Relaxed structures: Ga2Al3As3Sb2

In Ga2Al3As3Sb2, one Al atom in 9 (site 2 of 3) was replaced by Si or Ge. All runs used one cell of 30 atoms, in which the atoms and the lattice relaxed.

Ga2Al3As3Sb2 (Cm), relaxed in PBEsol (VASP):
{"group": "Cm", "cell": {"a": 7.184, "b": 4.152, "c": 17.094, "beta": 98.04}, "sites": [["Al", "2a", 0.0987, 0.5, 0.7958], ["Al", "2a", 0.2017, 0, 0.6055], ["Al", "2a", 0.3052, 0.5, 0.4154], ["As", "2a", 0.1472, 0.5, 0.9412], ["As", "2a", 0.2504, 0, 0.7511], ["As", "2a", 0.3533, 0.5, 0.5607], ["Ga", "2a", 0.4, 0, 0.1996], ["Ga", "2a", 0.495, 0.5, 0.9846], ["Sb", "2a", 0.0471, 0, 0.1414], ["Sb", "2a", 0.4515, 0, 0.3547]]}

Si substituting for Al (site 2 of 3) in Ga2Al3As3Sb2 (Cm), 1 in 9, relaxed in PBEsol (VASP):
30
Lattice="6.2563 -3.6121 -0.0017 -0.0031 7.2188 0.0008 -2.089 1.2061 16.7786" pbc="T T T"
Sb -0.005 0.003 2.388
Sb 4.175 0 2.375
Sb 2.084 3.603 2.376
Ga 2.089 -1.206 3.32
Ga -0.001 2.411 3.339
Ga 4.165 2.402 3.338
Sb 2.097 -1.211 5.963
Sb 0 2.418 5.978
Sb 4.159 2.397 5.977
Al 4.184 -2.416 6.961
Al 2.069 1.189 6.962
Al 0.001 4.833 6.963
As 4.185 -2.416 9.436
As 2.058 1.189 9.438
As -0.003 4.842 9.439
Si -0.006 0.003 10.129
Al 4.165 0.004 10.19
Al 2.076 3.61 10.19
As 0 0 12.536
As 4.169 0.001 12.626
As 2.081 3.608 12.627
Al 2.093 -1.209 13.328
Al -0.005 2.416 13.329
Al 4.159 2.403 13.328
As 2.069 -1.194 15.785
As -0.006 2.392 15.785
As 4.178 2.416 15.785
Ga 4.161 -2.402 16.511
Ga 2.086 1.209 16.505
Ga -0.007 4.808 16.506

Ge substituting for Al (site 2 of 3) in Ga2Al3As3Sb2 (Cm), 1 in 9, relaxed in PBEsol (VASP):
30
Lattice="6.263 -3.616 -0.0007 -0.0026 7.2274 0.0003 -2.0891 1.2061 16.8397" pbc="T T T"
Sb -0.003 0.002 2.388
Sb 4.178 -0.001 2.394
Sb 2.087 3.61 2.395
Ga 2.086 -1.204 3.336
Ga 0 2.407 3.347
Ga 4.176 2.408 3.347
Sb 2.086 -1.204 5.977
Sb 0.001 2.404 5.985
Sb 4.179 2.408 5.985
Al 4.171 -2.408 6.97
Al 2.092 1.202 6.971
Al 0.002 4.815 6.972
As 4.117 -2.377 9.438
As 2.135 1.232 9.439
As -0.002 4.763 9.439
Ge -0.005 0.003 10.148
Al 4.171 0.004 10.219
Al 2.079 3.613 10.219
As 0.001 0 12.649
As 4.176 -0.001 12.669
As 2.086 3.612 12.669
Al 2.097 -1.211 13.401
Al -0.001 2.419 13.402
Al 4.165 2.403 13.402
As 2.077 -1.199 15.857
As -0.002 2.401 15.857
As 4.18 2.413 15.857
Ga 4.17 -2.407 16.578
Ga 2.088 1.208 16.584
Ga -0.005 4.815 16.585
